SrAuSeF (P4/nmm)

SrAuSeF was modelled from SrCuSeF (P4/nmm) by replacing Cu by Au.

PBEsol: plane-wave DFT (VASP), gave the structure
HSE06: hybrid DFT (VASP), relaxed for itself
PET-MAD-S 1.6: machine-learned potential, relaxed for itself

Computing times, on virtual CPUs of a shared Intel Xeon server
Method | k-points | One run
PBEsol (VASP) | 6×6×3 | 2.2 min on 1 CPU
r2SCAN (VASP) | 6×6×3 | 2.4 min on 2 CPUs
LC-ωPBE (VASP) | 3×3×2 | 2 min on 4 CPUs
HSE06 (VASP) | 4×4×2 | 3.1 min on 16 CPUs
PET-MAD-S 1.6 | n/a | under 1 s on 1 CPU
One run is the wall time to compute the 8-atom cell from scratch, at fixed geometry with those k-points, plus any analysis of its bands, orbitals and charges, which differs between methods. Semilocal runs correct the energies, forces and stresses of HSE06 (VASP) for a coarse k-mesh, and a single run's time leaves them out.

A machine-learned potential finds that this structure, once disturbed, distorts and gains at least 110 meV per atom. The HSE06 k-mesh is coarse, which can put its gap about 0.05 eV off.

The crystal is tetragonal (P4/nmm). Its primitive cell in fractional coordinates:
a, b, c = 4.133, 4.133, 9.023 Å; α, β, γ = 90°, 90°, 90°
F 0 0 0.5
F 0.5 0.5 0.5
Au 0 0 0
Au 0.5 0.5 0
Se 0.5 0 0.7977
Se 0 0.5 0.2023
Sr 0.5 0 0.3461
Sr 0 0.5 0.6539

Sr has 4 F at 2.49 and 4 Se at 3.20 Å.

At 0 K, PBEsol finds it unstable, with imaginary vibration at the zone centre (down to 77i cm⁻¹).

Property | PBEsol | HSE06 | PET-MAD-S 1.6
Band gap (eV) | 0.25 | 1.18 | n/a
Formation energy (eV/atom) | −1.918 | −2.030 | −2.126
Volume per atom (Å³) | 19.27 | 20.09 | 20.21
Harmonic-mean electron mass (m_e) | n/a | 0.272 | n/a
Harmonic-mean hole mass (m_e) | n/a | 0.61 | n/a
Highest TO phonon at Γ (cm⁻¹) | 279 | n/a | 281

The PBEsol gap is so narrow that the bands may be crossed or inverted. LC-ωPBE typically makes a semiconductor's gap 4.5 eV too wide. The hybrid LC-ωPBE in the program VASP disagrees on the band gap, giving 6.15 eV. Local-orbital PBEsol in the program SIESTA disagrees on the harmonic-mean hole mass, giving 0.41 m_e.